HfCuGa (Pnma)

HfCuGa was modelled from HfCuSi (Pnma) by replacing Si by Ga.

The geometry is from r2SCAN (VASP, 500 eV cutoff) under symmetry constraints. Values from PBEsol (VASP) and the machine-learned potential SevenNet-0 follow a separate relaxation.

Computing times, on virtual CPUs of a shared AMD EPYC server
Method | k-points | One run
r2SCAN (VASP) | 5×8×4 | 3.6 min on 12 CPUs
PBEsol (VASP) | 5×8×4 | 4 min on 4 CPUs
MS-B86bl (VASP) | 5×8×4 | 6.8 min on 8 CPUs
rSCAN (VASP) | 5×8×4 | 4.5 min on 12 CPUs
SevenNet-0 | n/a | under 1 s on 1 CPU
One run is the wall time to compute the 12-atom cell from scratch, at fixed geometry with those k-points, plus any analysis of its bands, orbitals and charges, which differs between methods.

Optical values are for the mean permittivity over polarisations, from direct transitions, broadened by 0.1 eV or more, and lack excitons, local fields and phonons. They have a k-mesh of their own (8×12×6), which can leave them a few per cent off. Free electrons have Gaussian fillings of 0.2 eV here, and an assumed damping of 0.1 eV. In tests on known metals, the reflectance of orange or red light was typically 5 points off, but up to 30 in coloured ones such as copper and gold. In tests on known crystals, the index and extinction at 193 nm were typically 0.1 off, and at times 0.6. The density of states is a broadened average over interpolated bands, and can be 20% or more from the value at the Fermi level itself.

Property | Method and value
Formation energy (eV/atom) | r2SCAN gives −0.440, PBEsol gives −0.430, SevenNet-0 gives −0.411
Volume per atom (Å³) | r2SCAN gives 15.85, PBEsol gives 15.61, SevenNet-0 gives 16.19
Reflectance at 589 nm (%) | r2SCAN gives 41.6, PBEsol gives 43.5
Refractive index at 589 nm | r2SCAN gives 2.64, PBEsol gives 2.94
Extinction coefficient at 193 nm | r2SCAN gives 2.42, PBEsol gives 2.58
Bulk modulus (GPa) | SevenNet-0 gives 132
Density of states within 0.4 eV of E_F (states/eV per atom) | r2SCAN gives 0.57, PBEsol gives 0.61

It has no band gap in r2SCAN, and the states at the Fermi level are mainly Hf d and Cu d.

At 0 K, SevenNet-0 finds no imaginary vibration in a supercell of 48 atoms.

The crystal is orthorhombic (Pnma). Its primitive cell in extended XYZ format, in Å:
12
Lattice="6.3968 0 0 0 4.1203 0 0 0 7.2183" pbc="T T T"
Ga 4.984 1.03 2.962
Ga 1.413 3.09 4.256
Ga 4.612 3.09 6.571
Ga 1.785 1.03 0.647
Cu 4.436 1.03 0.584
Cu 1.96 3.09 6.634
Cu 5.159 3.09 4.194
Cu 1.238 1.03 3.025
Hf 3.192 1.03 5.172
Hf 3.205 3.09 2.047
Hf 0.007 3.09 1.563
Hf 6.39 1.03 5.656